Hexagonal Lu3CuSnSe7 from first principles

This crystal was modelled from La3CuSnSe7 (P63) by replacing La by Lu.

Method
Structure relaxed by r2SCAN in the program VASP. Also run on that structure: the hybrid HSE06 (VASP) and TM (VASP). Relaxed separately: PBEsol (GPAW).

Computing times, on virtual CPUs of a shared Intel Xeon server
Method | k-points | One run
r2SCAN (VASP) | 2×2×4 | not given
r2SCAN (GPAW) | 2×2×4 | 58 min on 8 CPUs
PBEsol (GPAW) | 2×2×4 | 3.7 min on 8 CPUs
TM (VASP) | 2×2×4 | not given
CAM-B3LYP (VASP) | 1×1×2 | not given
HSE06 (VASP) | 1×1×2 | not given
One run is the wall time to compute the 24-atom cell from scratch, at fixed geometry with those k-points, plus any analysis of its bands, orbitals and charges, which differs between methods.

TM is Tao and Mo's meta-GGA, which comes from an expansion of the density matrix. TM typically makes a semiconductor's gap 1.0 eV too narrow.

Structure
data_Lu3CuSnSe7
_symmetry_space_group_name_H-M 'P63'
_symmetry_Int_Tables_number 173
_cell_length_a 10.042
_cell_length_b 10.042
_cell_length_c 6.506
_cell_angle_alpha 90
_cell_angle_beta 90
_cell_angle_gamma 120
loop_
_atom_site_label
_atom_site_fract_x
_atom_site_fract_y
_atom_site_fract_z
Cu1 0 0 0.0958
Se1 0.6667 0.3333 0.2986
Se2 0.0786 0.525 0.2215
Se3 0.2667 0.1249 0.0658
Sn1 0.3333 0.6667 0.409
Lu1 0.3588 0.161 0.4792

Sn has 4 Se at 2.53 Å.

Stability
The machine-learned potential MACE-MPA-0 relaxes the crystal into a higher symmetry, or very nearly so.

Properties
Property | Method and value
Band gap (eV) | r2SCAN gives 1.26, HSE06 gives 1.88, PBEsol gives 0.91, TM gives 1.11
Formation energy (eV/atom) | r2SCAN gives −1.376, PBEsol gives −1.186
Volume per atom (Å³) | r2SCAN gives 23.68, PBEsol gives 22.60
Harmonic-mean electron mass (m_e) | r2SCAN gives 0.394, PBEsol gives 0.352
Harmonic-mean hole mass (m_e) | r2SCAN gives 0.72, PBEsol gives 0.58

In r2SCAN the gap is direct; the valence edge is mainly Se p and Cu d; the conduction edge is mainly Se p and Sn s. CAM-B3LYP typically makes a semiconductor's gap 2.5 eV too wide. The hybrid CAM-B3LYP in the program VASP disagrees on the band gap, giving 4.63 eV.